Relaxed structures: Sb6SeTe8

One point defect at a time was put into Sb6SeTe8: Se-on-Sb antisite (site 2 of 4); Te vacancy (site 4 of 5); Se-on-Te antisite (site 4 of 5). The perfect cell has 30 atoms. Its lattice was held, and the atoms relaxed.

Sb6SeTe8 (Cm), relaxed in r2SCAN+D3(BJ) (VASP):
{"group": "Cm", "cell": {"a": 7.365, "b": 12.758, "c": 10.554, "beta": 103.37}, "sites": [["Sb", "2a", 0.0738, 0, 0.1957], ["Sb", "2a", 0.2696, 0, 0.808], ["Sb", "4b", 0.0618, 0.3361, 0.1951], ["Sb", "4b", 0.2689, 0.3335, 0.8082], ["Se", "2a", 0.4448, 0, 0.3372], ["Te", "2a", 0.1703, 0.5, 0.0011], ["Te", "2a", 0.3789, 0.5, 0.6411], ["Te", "4b", 0.1658, 0.1684, 0.0032], ["Te", "4b", 0.3812, 0.1648, 0.6411], ["Te", "4b", 0.4536, 0.333, 0.3609]]}

Sb6SeTe8 (Cm), relaxed in PBE+D3(BJ) (VASP):
{"group": "Cm", "cell": {"a": 7.354, "b": 12.739, "c": 10.207, "beta": 103.84}, "sites": [["Sb", "2a", 0.0751, 0, 0.2012], ["Sb", "2a", 0.2668, 0, 0.803], ["Sb", "4b", 0.0634, 0.3368, 0.2011], ["Sb", "4b", 0.2676, 0.3329, 0.8018], ["Se", "2a", 0.4506, 0, 0.3521], ["Te", "2a", 0.1708, 0.5, 0.0019], ["Te", "2a", 0.3734, 0.5, 0.6272], ["Te", "4b", 0.1657, 0.1686, 0.0032], ["Te", "4b", 0.3769, 0.1647, 0.6271], ["Te", "4b", 0.458, 0.3333, 0.3741]]}

A neutral Se-on-Sb antisite (site 2 of 4) in Sb6SeTe8 (Cm), 30-atom cell, relaxed in r2SCAN+D3(BJ) (VASP):
30
Lattice="-7.3646 0 -0.0053 1.2343 -6.3788 10.2686 1.2343 6.3788 10.2686" pbc="T T T"
Te -2.505 -0.005 0.025
Sb 0.108 0.152 2.011
Se -5.146 0.396 3.601
Te -1.319 2.174 3.694
Te -1.151 -2.322 3.773
Te -6.152 -2.155 6.503
Te -2.449 0.005 6.487
Te -6.157 2.196 6.586
Sb -3.713 -2.118 8.075
Sb -3.717 2.193 8.198
Sb -0.036 0.028 8.312
Sb -0.024 -4.351 8.362
Sb 0.09 4.283 8.431
Te -1.268 -2.135 10.24
Te -4.865 -0.06 10.194
Te -1.167 2.098 10.232
Te -4.951 -4.242 10.28
Te -4.837 4.234 10.303
Sb 1.241 2.065 12.037
Sb 1.147 -2.058 12.19
Sb -2.353 -0.05 12.22
Sb -2.575 -4.279 12.357
Se -2.242 3.991 12.935
Se -0.005 -0.01 13.648
Te -3.711 -2.009 13.941
Te -3.573 2.061 14.009
Te -1.182 2.035 16.809
Te -1.17 -2.097 16.854
Te -4.922 -0.01 16.857
Sb -2.384 -0.009 18.546

A neutral Se-on-Sb antisite (site 2 of 4) in Sb6SeTe8 (Cm), 30-atom cell, relaxed in PBE+D3(BJ) (VASP):
30
Lattice="-7.3542 0 -0.0036 1.2305 -6.3697 9.9111 1.2305 6.3697 9.9111" pbc="T T T"
Te -2.479 -0.048 0.103
Sb 0.098 0.067 2.022
Te -1.254 -2.186 3.703
Se -5.075 0.279 3.651
Te -1.284 2.175 3.714
Te -6.193 -2.183 6.151
Te -2.499 0.011 6.158
Te -6.138 2.174 6.201
Sb -3.703 -2.136 7.836
Sb -0.051 0.015 7.945
Sb -3.686 2.172 7.886
Sb -0.012 -4.317 8.005
Sb 0.092 4.246 8.047
Te -1.171 2.07 9.843
Te -4.929 -4.217 9.93
Te -1.273 -2.154 9.878
Te -4.876 -0.018 9.864
Te -4.803 4.244 10.006
Sb -2.372 -0.041 11.846
Sb 1.233 2.079 11.773
Sb 1.174 -2.065 11.864
Sb -2.555 -4.334 11.988
Se -2.3 4.038 12.163
Se -0.002 0.017 13.338
Te -3.701 -2.03 13.602
Te -3.585 2.153 13.57
Te -1.143 -2.075 16.145
Te -4.877 0.013 16.126
Te -1.19 2.053 16.123
Sb -2.396 -0.005 17.885

A neutral Te vacancy (site 4 of 5) in Sb6SeTe8 (Cm), 30-atom cell, relaxed in r2SCAN+D3(BJ) (VASP):
29
Lattice="-7.3646 0 -0.0053 1.2343 -6.3788 10.2686 1.2343 6.3788 10.2686" pbc="T T T"
Sb 0.065 0 2.053
Se -4.871 0 3.398
Te -1.238 -2.068 3.741
Te -1.238 2.068 3.741
Te -6.116 -2.044 6.633
Te -6.116 2.044 6.633
Sb -0.239 0 8.123
Sb -0.008 -4.228 8.242
Sb -0.008 4.228 8.242
Sb -3.646 -2.125 8.4
Sb -3.646 2.125 8.4
Te -4.879 -4.182 10.212
Te -4.879 4.182 10.212
Te -1.19 -2.139 10.312
Te -1.19 2.139 10.312
Te -4.924 0 10.367
Sb -2.427 -4.279 12.22
Sb -2.538 0 12.174
Sb -2.427 4.279 12.22
Sb 1.188 -2.036 12.396
Sb 1.188 2.036 12.396
Se 0.084 0 13.812
Te -3.649 -2.154 13.967
Te -3.649 2.154 13.967
Te -4.886 0 16.827
Te -1.232 -2.164 16.865
Te -1.232 2.164 16.865
Sb -2.446 0 18.561
Te 0.085 0 20.525

A neutral Te vacancy (site 4 of 5) in Sb6SeTe8 (Cm), 30-atom cell, relaxed in PBE+D3(BJ) (VASP):
29
Lattice="-7.3542 0 -0.0036 1.2305 -6.3697 9.9111 1.2305 6.3697 9.9111" pbc="T T T"
Sb 0.072 0 1.944
Se -4.849 0 3.425
Te -1.227 -2.046 3.723
Te -1.227 2.046 3.723
Te -6.103 -2.023 6.272
Te -6.103 2.023 6.272
Sb 0.011 -4.214 7.906
Sb -0.249 0 7.86
Sb 0.011 4.214 7.906
Sb -3.618 -2.039 8.008
Sb -3.618 2.039 8.008
Te -4.865 -4.157 9.864
Te -4.865 4.157 9.864
Te -1.203 -2.138 9.953
Te -4.95 0 9.973
Te -1.203 2.138 9.953
Sb -2.501 0 11.843
Sb -2.436 -4.296 11.876
Sb -2.436 4.296 11.876
Sb 1.173 -2.065 12.002
Sb 1.173 2.065 12.002
Se 0.012 0 13.45
Te -3.662 -2.153 13.619
Te -3.662 2.153 13.619
Te -1.221 -2.161 16.145
Te -4.895 0 16.104
Te -1.221 2.161 16.145
Sb -2.447 0 17.843
Te 0.081 0 19.807

A neutral Se-on-Te antisite (site 4 of 5) in Sb6SeTe8 (Cm), 30-atom cell, relaxed in r2SCAN+D3(BJ) (VASP):
30
Lattice="-7.3646 0 -0.0053 1.2343 -6.3788 10.2686 1.2343 6.3788 10.2686" pbc="T T T"
Sb 0.052 0 2.004
Se -4.911 0 3.45
Te -1.234 -2.093 3.707
Te -1.234 2.093 3.707
Te -6.132 -2.075 6.569
Te -6.132 2.075 6.569
Se -2.45 0 6.831
Sb 0.014 -4.24 8.265
Sb -3.661 -2.077 8.301
Sb -0.055 0 8.292
Sb -3.661 2.077 8.301
Sb 0.014 4.24 8.265
Te -4.902 -4.211 10.266
Te -1.238 -2.155 10.298
Te -4.914 0 10.284
Te -1.238 2.155 10.298
Te -4.902 4.211 10.266
Sb -2.474 -4.303 12.253
Sb 1.215 -2.104 12.282
Sb -2.383 0 12.271
Sb 1.215 2.104 12.282
Sb -2.474 4.303 12.253
Se -0.003 0 13.732
Te -3.672 -2.139 13.969
Te -3.672 2.139 13.969
Te -1.206 -2.128 16.836
Te -4.902 0 16.829
Te -1.206 2.128 16.836
Sb -2.428 0 18.536
Te 0.049 0 20.529

A neutral Se-on-Te antisite (site 4 of 5) in Sb6SeTe8 (Cm), 30-atom cell, relaxed in PBE+D3(BJ) (VASP):
30
Lattice="-7.3542 0 -0.0036 1.2305 -6.3697 9.9111 1.2305 6.3697 9.9111" pbc="T T T"
Sb 0.062 0 1.982
Se -4.893 0 3.478
Te -1.236 -2.082 3.715
Te -1.236 2.082 3.715
Te -6.119 -2.071 6.2
Te -6.119 2.071 6.2
Se -2.448 0 6.444
Sb 0.018 -4.23 7.921
Sb -3.651 -2.075 7.938
Sb -3.651 2.075 7.938
Sb 0.018 4.23 7.921
Sb -0.057 0 7.952
Te -4.896 -4.202 9.909
Te -1.238 -2.152 9.94
Te -4.913 0 9.932
Te -1.238 2.152 9.94
Te -4.896 4.202 9.909
Sb -2.47 -4.303 11.889
Sb 1.196 -2.097 11.921
Sb -2.395 0 11.898
Sb 1.196 2.097 11.921
Sb -2.47 4.303 11.889
Se -0.007 0 13.405
Te -3.67 -2.135 13.616
Te -3.67 2.135 13.616
Te -1.206 -2.122 16.116
Te -4.907 0 16.107
Te -1.206 2.122 16.116
Sb -2.439 0 17.846
Te 0.051 0 19.816
